Computed properties of Mg3ZnHf4Co6 (Pm)

This crystal was modelled from Mg2Hf2Pt3 (R3m) by replacing 25% of the Mg by Cd in an ordered pattern, then replacing Pt by Co, then replacing Cd by Zn.

Method
Our DFT code relaxed the cell in r2SCAN, with our DFT code's soft PAW datasets, plane waves to 500 eV, Gaussian smearing of 0.1 eV. A copy was also relaxed with the hybrid HSE06 (our DFT code) and PBEsol (our DFT code).

Computing times, on virtual CPUs of a shared AMD EPYC server
Method | k-points | One run
r2SCAN (our DFT code) | 8×5×5 | 3.1 min on 2 CPUs
PBEsol (our DFT code) | 8×5×5 | 1.9 min on 2 CPUs
r2SCAN (our DFT code, second run) | 8×5×5 | 3.4 min on 4 CPUs
HISS (our DFT code) | 8×5×5 | 3.9 min on 12 CPUs
HSE06 (our DFT code) | 8×5×5 | 2.7 min on 16 CPUs
One run is the wall time to compute the 14-atom cell from scratch, at fixed geometry with those k-points, plus any analysis of its bands, orbitals and charges, which differs between methods.

The properties listed below are for a state with no moment on Co. HSE06 tends to make a metal's bands too wide and its moments too large, so a GGA is often nearer to measurement. The density of states is a broadened average over interpolated bands, and can be 20% or more from the value at the Fermi level itself.

Structure
The crystal is monoclinic, Pm (No. 6), with a = 7.366 Å, b = 4.257 Å, c = 7.390 Å, β = 109.4°. Its sites are Zn 1a (0.993, 0, 0.998); Mg 1b (0.003, 1/2, 0.500), 1a (0.477, 0, 0.496), 1b (0.485, 1/2, 0.993); Hf 1b (0.729, 1/2, 0.744), 1a (0.729, 0, 0.242), 1a (0.241, 0, 0.760), 1b (0.239, 1/2, 0.235); Co 1a (0.099, 0, 0.360), 1b (0.097, 1/2, 0.869), 1b (0.870, 1/2, 0.119), 1a (0.868, 0, 0.628), 1a (0.631, 0, 0.878), 1b (0.629, 1/2, 0.376).

Stability
At 0 K, the machine-learned potential PET-OMat-S finds no imaginary vibration in a supercell of 28 atoms. In r2SCAN it is unstable against its elements.

Properties
Formation energy (eV/atom): r2SCAN gives 0.021, HSE06 gives 0.165, PBEsol gives −0.091
Volume per atom (Å³): r2SCAN gives 15.61, HSE06 gives 15.57, PBEsol gives 15.40
Density of states within 0.4 eV of E_F (states/eV per atom): r2SCAN gives 0.78, HSE06 gives 0.56, PBEsol gives 0.80

It has no band gap in r2SCAN, and the states at the Fermi level are mainly Co d and Hf d. It has none in HISS or HSE06 either. VdW-DF2 in the program VASP disagrees on the volume per atom, giving 16.87 Å³.